Relaxed structures: VIr3

In VIr3, every Ir atom was replaced by Cu or Ru. Each began in the structure of VIr3, and the atoms and the lattice relaxed within its symmetry.

VIr3 (Pm-3m), relaxed in optB88-vdW (VASP):
{"group": "Pm-3m", "cell": {"a": 3.843}, "sites": [["Ir", "3c", 0, 0.5, 0.5], ["V", "1a", 0, 0, 0]]}

VIr3 (Pm-3m), relaxed in OFR2 (VASP):
{"group": "Pm-3m", "cell": {"a": 3.802}, "sites": [["Ir", "3c", 0, 0.5, 0.5], ["V", "1a", 0, 0, 0]]}

VCu3 (Pm-3m), spin-polarized, relaxed in optB88-vdW (VASP):
{"group": "Pm-3m", "cell": {"a": 3.724}, "sites": [["Cu", "3c", 0, 0.5, 0.5], ["V", "1a", 0, 0, 0]]}

VCu3 (Pm-3m), spin-polarized, relaxed in SCAN (VASP):
{"group": "Pm-3m", "cell": {"a": 3.68}, "sites": [["Cu", "3c", 0, 0.5, 0.5], ["V", "1a", 0, 0, 0]]}

VCu3 (Pm-3m), spin-polarized, relaxed in OFR2 (VASP):
{"group": "Pm-3m", "cell": {"a": 3.672}, "sites": [["Cu", "3c", 0, 0.5, 0.5], ["V", "1a", 0, 0, 0]]}

VCu3 (Pm-3m), spin-polarized, relaxed in HISS (our DFT code):
{"group": "Pm-3m", "cell": {"a": 3.778}, "sites": [["Cu", "3c", 0, 0.5, 0.5], ["V", "1a", 0, 0, 0]]}

VRu3 (Pm-3m), relaxed in optB88-vdW (VASP):
{"group": "Pm-3m", "cell": {"a": 3.799}, "sites": [["Ru", "3c", 0, 0.5, 0.5], ["V", "1a", 0, 0, 0]]}

VRu3 (Pm-3m), relaxed in SCAN (VASP):
{"group": "Pm-3m", "cell": {"a": 3.745}, "sites": [["Ru", "3c", 0, 0.5, 0.5], ["V", "1a", 0, 0, 0]]}

VCu3 (Pm-3m), held on the lattice of VIr3, spin-polarized, relaxed in optB88-vdW (VASP):
{"group": "Pm-3m", "cell": {"a": 3.843}, "sites": [["Cu", "3c", 0, 0.5, 0.5], ["V", "1a", 0, 0, 0]]}

VCu3 (Pm-3m), held on the lattice of VIr3, spin-polarized, relaxed in SCAN (VASP):
{"group": "Pm-3m", "cell": {"a": 3.759}, "sites": [["Cu", "3c", 0, 0.5, 0.5], ["V", "1a", 0, 0, 0]]}

VCu3 (Pm-3m), held on the lattice of VIr3, spin-polarized, relaxed in OFR2 (VASP):
{"group": "Pm-3m", "cell": {"a": 3.802}, "sites": [["Cu", "3c", 0, 0.5, 0.5], ["V", "1a", 0, 0, 0]]}

VCu3 (Pm-3m), held on the lattice of VIr3, spin-polarized, relaxed in HISS (our DFT code):
{"group": "Pm-3m", "cell": {"a": 3.775}, "sites": [["Cu", "3c", 0, 0.5, 0.5], ["V", "1a", 0, 0, 0]]}

VCu3 (Pm-3m), held on the lattice of VIr3, spin-polarized, relaxed in HSE06 (our DFT code):
{"group": "Pm-3m", "cell": {"a": 3.79}, "sites": [["Cu", "3c", 0, 0.5, 0.5], ["V", "1a", 0, 0, 0]]}
